Relaxed structures: GaAlNAs

Biaxial strain was applied to GaAlNAs in the (0001) plane. Positive strain is tensile. Indices refer to the conventional cell of the ordered crystal (P3m1). The atoms and the rest of the lattice relaxed, so that the only stress is the imposed one.

GaAlNAs (P3m1), relaxed in PBEsol (our DFT code):
{"group": "P3m1", "cell": {"a": 3.561, "c": 5.989}, "sites": [["Al", "1a", 0, 0, 0.5556], ["As", "1c", "2/3", "1/3", 0.3652], ["Ga", "1c", "2/3", "1/3", 0.9576], ["N", "1a", 0, 0, 0.8696]]}

GaAlNAs (P3m1), relaxed in revPBE (SIESTA):
{"group": "P3m1", "cell": {"a": 3.667, "c": 6.084}, "sites": [["Al", "1a", 0, 0, 0.5529], ["As", "1c", "2/3", "1/3", 0.3707], ["Ga", "1c", "2/3", "1/3", 0.9581], ["N", "1a", 0, 0, 0.8663]]}

GaAlNAs (P3m1), -1% biaxial strain in the (0001) plane, relaxed in PBEsol (our DFT code):
{"group": "P3m1", "cell": {"a": 3.525, "c": 6.02}, "sites": [["Al", "1a", 0, 0, 0.5568], ["As", "1c", "2/3", "1/3", 0.3636], ["Ga", "1c", "2/3", "1/3", 0.9582], ["N", "1a", 0, 0, 0.8693]]}

GaAlNAs (P3m1), -1% biaxial strain in the (0001) plane, relaxed in PBE (VASP):
{"group": "P3m1", "cell": {"a": 3.584, "c": 6.062}, "sites": [["Al", "1a", 0, 0, 0.5556], ["As", "1c", "2/3", "1/3", 0.3666], ["Ga", "1c", "2/3", "1/3", 0.9585], ["N", "1a", 0, 0, 0.8672]]}

GaAlNAs (P3m1), +1% biaxial strain in the (0001) plane, relaxed in PBEsol (our DFT code):
{"group": "P3m1", "cell": {"a": 3.596, "c": 5.957}, "sites": [["Al", "1a", 0, 0, 0.5542], ["As", "1c", "2/3", "1/3", 0.3669], ["Ga", "1c", "2/3", "1/3", 0.9572], ["N", "1a", 0, 0, 0.8698]]}

GaAlNAs (P3m1), +1% biaxial strain in the (0001) plane, relaxed in PBE (VASP):
{"group": "P3m1", "cell": {"a": 3.657, "c": 6.002}, "sites": [["Al", "1a", 0, 0, 0.5529], ["As", "1c", "2/3", "1/3", 0.3698], ["Ga", "1c", "2/3", "1/3", 0.9579], ["N", "1a", 0, 0, 0.8674]]}

GaAlNAs (P3m1), +2% biaxial strain in the (0001) plane, relaxed in PBEsol (our DFT code):
{"group": "P3m1", "cell": {"a": 3.632, "c": 5.924}, "sites": [["Al", "1a", 0, 0, 0.5527], ["As", "1c", "2/3", "1/3", 0.3685], ["Ga", "1c", "2/3", "1/3", 0.9568], ["N", "1a", 0, 0, 0.87]]}

GaAlNAs (P3m1), +2% biaxial strain in the (0001) plane, relaxed in PBE (VASP):
{"group": "P3m1", "cell": {"a": 3.693, "c": 5.973}, "sites": [["Al", "1a", 0, 0, 0.5515], ["As", "1c", "2/3", "1/3", 0.3715], ["Ga", "1c", "2/3", "1/3", 0.9575], ["N", "1a", 0, 0, 0.8675]]}

GaAlNAs (P3m1), +2% biaxial strain in the (0001) plane, relaxed in r2SCAN (our DFT code):
{"group": "P3m1", "cell": {"a": 3.655, "c": 5.894}, "sites": [["Al", "1a", 0, 0, 0.5498], ["As", "1c", "2/3", "1/3", 0.3711], ["Ga", "1c", "2/3", "1/3", 0.9593], ["N", "1a", 0, 0, 0.8678]]}

GaAlNAs (P3m1), +2% biaxial strain in the (0001) plane, relaxed in revPBE (SIESTA):
{"group": "P3m1", "cell": {"a": 3.741, "c": 6.029}, "sites": [["Al", "1a", 0, 0, 0.5501], ["As", "1c", "2/3", "1/3", 0.3741], ["Ga", "1c", "2/3", "1/3", 0.9575], ["N", "1a", 0, 0, 0.8663]]}

GaAlNAs (P3m1), +2% biaxial strain in the (0001) plane, other dimensions held, relaxed in PBEsol (our DFT code):
{"group": "P3m1", "cell": {"a": 3.632, "c": 5.989}, "sites": [["Al", "1a", 0, 0, 0.5536], ["As", "1c", "2/3", "1/3", 0.3682], ["Ga", "1c", "2/3", "1/3", 0.9574], ["N", "1a", 0, 0, 0.8687]]}

GaAlNAs (P3m1), +2% biaxial strain in the (0001) plane, other dimensions held, relaxed in PBE (VASP):
{"group": "P3m1", "cell": {"a": 3.693, "c": 6.033}, "sites": [["Al", "1a", 0, 0, 0.5523], ["As", "1c", "2/3", "1/3", 0.3713], ["Ga", "1c", "2/3", "1/3", 0.9581], ["N", "1a", 0, 0, 0.8663]]}
